Relaxed structures: SnCd2SSe2

In SnCd2SSe2, every Sn atom was replaced by Hg or Pb. Each began in the structure of SnCd2SSe2, and the atoms and the lattice relaxed within its symmetry.

SnCd2SSe2 (P3m1), relaxed in r2SCAN-L (VASP):
{"group": "P3m1", "cell": {"a": 4.07, "c": 9.915}, "sites": [["Cd", "1a", 0, 0, 0.996], ["Cd", "1c", "2/3", "1/3", 0.3251], ["S", "1c", "2/3", "1/3", 0.8489], ["Se", "1a", 0, 0, 0.4915], ["Se", "1b", "1/3", "2/3", 0.1635], ["Sn", "1b", "1/3", "2/3", 0.6751]]}

SnCd2SSe2 (P3m1), relaxed in LDA (CP2K):
{"group": "P3m1", "cell": {"a": 3.995, "c": 9.66}, "sites": [["Cd", "1a", 0, 0, 0.997], ["Cd", "1c", "2/3", "1/3", 0.3257], ["S", "1c", "2/3", "1/3", 0.8466], ["Se", "1a", 0, 0, 0.4925], ["Se", "1b", "1/3", "2/3", 0.1633], ["Sn", "1b", "1/3", "2/3", 0.6748]]}

HgCd2SSe2 (P3m1), unstable to distortion according to a learned potential, relaxed in r2SCAN (our DFT code):
{"group": "P3m1", "cell": {"a": 3.982, "c": 9.768}, "sites": [["Cd", "1a", 0, 0, 0.9912], ["Cd", "1c", "2/3", "1/3", 0.3309], ["Hg", "1b", "1/3", "2/3", 0.6737], ["S", "1c", "2/3", "1/3", 0.8394], ["Se", "1a", 0, 0, 0.5013], ["Se", "1b", "1/3", "2/3", 0.1635]]}

HgCd2SSe2 (P3m1), unstable to distortion according to a learned potential, relaxed in PBEsol (our DFT code):
{"group": "P3m1", "cell": {"a": 3.937, "c": 9.669}, "sites": [["Cd", "1a", 0, 0, 0.9907], ["Cd", "1c", "2/3", "1/3", 0.3314], ["Hg", "1b", "1/3", "2/3", 0.6748], ["S", "1c", "2/3", "1/3", 0.8387], ["Se", "1a", 0, 0, 0.5013], ["Se", "1b", "1/3", "2/3", 0.1631]]}

HgCd2SSe2 (P3m1), unstable to distortion according to a learned potential, relaxed in LDA (CP2K):
{"group": "P3m1", "cell": {"a": 3.916, "c": 9.599}, "sites": [["Cd", "1a", 0, 0, 0.9916], ["Cd", "1c", "2/3", "1/3", 0.3324], ["Hg", "1b", "1/3", "2/3", 0.6749], ["S", "1c", "2/3", "1/3", 0.8369], ["Se", "1a", 0, 0, 0.5012], ["Se", "1b", "1/3", "2/3", 0.163]]}

PbCd2SSe2 (P3m1), relaxed in PBEsol (our DFT code):
{"group": "P3m1", "cell": {"a": 4.036, "c": 9.887}, "sites": [["Cd", "1a", 0, 0, 0.9993], ["Cd", "1c", "2/3", "1/3", 0.3229], ["Pb", "1b", "1/3", "2/3", 0.6748], ["S", "1c", "2/3", "1/3", 0.8566], ["Se", "1a", 0, 0, 0.4829], ["Se", "1b", "1/3", "2/3", 0.1635]]}

PbCd2SSe2 (P3m1), relaxed in r2SCAN-L (VASP):
{"group": "P3m1", "cell": {"a": 4.089, "c": 10.05}, "sites": [["Cd", "1a", 0, 0, 0.9992], ["Cd", "1c", "2/3", "1/3", 0.323], ["Pb", "1b", "1/3", "2/3", 0.6747], ["S", "1c", "2/3", "1/3", 0.8559], ["Se", "1a", 0, 0, 0.4837], ["Se", "1b", "1/3", "2/3", 0.1634]]}

PbCd2SSe2 (P3m1), relaxed in LDA (CP2K):
{"group": "P3m1", "cell": {"a": 4.009, "c": 9.775}, "sites": [["Cd", "1a", 0, 0, 0.9986], ["Cd", "1c", "2/3", "1/3", 0.324], ["Pb", "1b", "1/3", "2/3", 0.6743], ["S", "1c", "2/3", "1/3", 0.8538], ["Se", "1a", 0, 0, 0.4857], ["Se", "1b", "1/3", "2/3", 0.1635]]}
